Relaxed structures: KSbSe2

Films of KSbSe2 with (001) faces were cut to different thicknesses. Each has the bulk's composition, and bare surfaces. Indices refer to the conventional cell of the ordered crystal (P2/c). The in-plane lattice was held at the bulk's, and all atoms relaxed.

The (001) surface of KSbSe2 (P2/c), 6.3 Å film, relaxed in PBE (VASP):
8
Lattice="6.6847 0 0 0 6.6316 0 0 0 16.6296" pbc="T T F"
Se 1.815 5.655 6.594
K 1.299 2.371 6.741
Se 4.634 2.733 6.952
Sb 4.273 5.414 6.996
Sb 4.851 2.743 9.633
Se 4.491 5.424 9.678
K 1.141 5.786 9.889
Se 0.625 2.502 10.036

The (001) surface of KSbSe2 (P2/c), 12.5 Å film, relaxed in PBE (VASP):
16
Lattice="6.6847 0 0 0 6.6316 0 0 0 22.8811" pbc="T T F"
Se 1.837 5.68 6.504
K 1.303 2.41 6.58
Se 4.624 2.787 6.967
Sb 4.265 5.389 7.08
K 0.941 5.833 9.684
Sb 4.658 2.665 9.813
Se 4.277 5.3 9.819
Se 0.538 2.563 10.058
Se 4.487 2.563 12.823
Sb 0.367 2.665 13.068
Se 0.748 5.3 13.062
K 4.084 5.833 13.197
Sb 0.76 5.389 15.802
Se 0.401 2.787 15.914
K 3.722 2.41 16.301
Se 3.188 5.68 16.378

The (001) surface of KSbSe2 (P2/c), 18.8 Å film, relaxed in PBE (VASP):
24
Lattice="6.6847 0 0 0 6.6316 0 0 0 29.1327" pbc="T T F"
Se 1.847 5.655 6.541
K 1.354 2.383 6.593
Se 4.681 2.784 6.945
Sb 4.289 5.382 7.066
Sb 4.678 2.639 9.79
Se 4.319 5.272 9.799
K 0.976 5.789 9.763
Se 0.558 2.521 10.105
Se 4.465 2.574 12.764
Sb 0.353 2.749 13.056
Se 0.717 5.333 13.132
K 4.076 5.827 13.119
K 3.535 2.33 16.014
Se 0.208 2.824 16.001
Sb 0.572 5.408 16.076
Se 3.146 5.583 16.368
Se 0.367 5.636 19.028
Se 3.292 2.885 19.334
Sb 2.932 5.518 19.342
K 6.634 2.368 19.369
Sb 3.321 2.775 22.066
Se 2.929 5.373 22.188
K 6.256 5.774 22.54
Se 5.763 2.502 22.591
